Relaxed structures: CoNiAl2

Biaxial strain was applied to CoNiAl2 in the (001) plane. Positive strain is tensile. Indices refer to the conventional cell of the ordered crystal (Pm). The atoms and the rest of the lattice relaxed, so that the only stress is the imposed one.

CoNiAl2 (Pm), spin-polarized, relaxed in PBEsol (VASP):
{"group": "Pm", "cell": {"a": 4.31, "b": 2.766, "c": 8.094, "beta": 94.72}, "sites": [["Al", "1a", 0.0218, 0, 0.9796], ["Al", "1b", 0.451, 0.5, 0.5094], ["Al", "1b", 0.5205, 0.5, 0.9906], ["Al", "1b", 0.9151, 0.5, 0.2699], ["Co", "1a", 0.6258, 0, 0.7511], ["Co", "1a", 0.9449, 0, 0.5059], ["Ni", "1a", 0.3998, 0, 0.2438], ["Ni", "1b", 0.1211, 0.5, 0.7497]]}

CoNiAl2 (Pm), -1.6% biaxial strain in the (001) plane, spin-polarized, relaxed in PBEsol (VASP):
{"group": "Pm", "cell": {"a": 4.241, "b": 2.722, "c": 8.163, "beta": 94.46}, "sites": [["Al", "1a", 0.0206, 0, 0.9794], ["Al", "1b", 0.4522, 0.5, 0.5094], ["Al", "1b", 0.52, 0.5, 0.9914], ["Al", "1b", 0.9145, 0.5, 0.2697], ["Co", "1a", 0.6242, 0, 0.7514], ["Co", "1a", 0.9473, 0, 0.5057], ["Ni", "1a", 0.4007, 0, 0.2432], ["Ni", "1b", 0.1205, 0.5, 0.7498]]}

CoNiAl2 (Pm), -0.8% biaxial strain in the (001) plane, spin-polarized, relaxed in PBEsol (VASP):
{"group": "Pm", "cell": {"a": 4.276, "b": 2.744, "c": 8.128, "beta": 94.59}, "sites": [["Al", "1a", 0.0212, 0, 0.9796], ["Al", "1b", 0.4516, 0.5, 0.5094], ["Al", "1b", 0.5203, 0.5, 0.9909], ["Al", "1b", 0.9148, 0.5, 0.2698], ["Co", "1a", 0.625, 0, 0.7512], ["Co", "1a", 0.9461, 0, 0.5058], ["Ni", "1a", 0.4002, 0, 0.2435], ["Ni", "1b", 0.1208, 0.5, 0.7498]]}

CoNiAl2 (Pm), +0.8% biaxial strain in the (001) plane, spin-polarized, relaxed in PBEsol (VASP):
{"group": "Pm", "cell": {"a": 4.345, "b": 2.788, "c": 8.06, "beta": 94.84}, "sites": [["Al", "1a", 0.0224, 0, 0.9796], ["Al", "1b", 0.4505, 0.5, 0.5094], ["Al", "1b", 0.5207, 0.5, 0.9902], ["Al", "1b", 0.9156, 0.5, 0.27], ["Co", "1a", 0.6265, 0, 0.751], ["Co", "1a", 0.9436, 0, 0.5061], ["Ni", "1a", 0.3993, 0, 0.2441], ["Ni", "1b", 0.1214, 0.5, 0.7496]]}

CoNiAl2 (Pm), +1.6% biaxial strain in the (001) plane, spin-polarized, relaxed in PBEsol (VASP):
{"group": "Pm", "cell": {"a": 4.379, "b": 2.811, "c": 8.027, "beta": 94.96}, "sites": [["Al", "1a", 0.0231, 0, 0.9796], ["Al", "1b", 0.4501, 0.5, 0.5093], ["Al", "1b", 0.5209, 0.5, 0.99], ["Al", "1b", 0.9161, 0.5, 0.2701], ["Co", "1a", 0.6272, 0, 0.7509], ["Co", "1a", 0.9423, 0, 0.5062], ["Ni", "1a", 0.3986, 0, 0.2444], ["Ni", "1b", 0.1217, 0.5, 0.7495]]}

CoNiAl2 (Pm), +1.6% biaxial strain in the (001) plane, other dimensions held, spin-polarized, relaxed in PBEsol (VASP):
{"group": "Pm", "cell": {"a": 4.379, "b": 2.811, "c": 8.095, "beta": 94.8}, "sites": [["Al", "1a", 0.0229, 0, 0.979], ["Al", "1b", 0.4506, 0.5, 0.5097], ["Al", "1b", 0.5208, 0.5, 0.9899], ["Al", "1b", 0.915, 0.5, 0.2707], ["Co", "1a", 0.6279, 0, 0.7511], ["Co", "1a", 0.9432, 0, 0.5064], ["Ni", "1a", 0.3974, 0, 0.2438], ["Ni", "1b", 0.1222, 0.5, 0.7495]]}
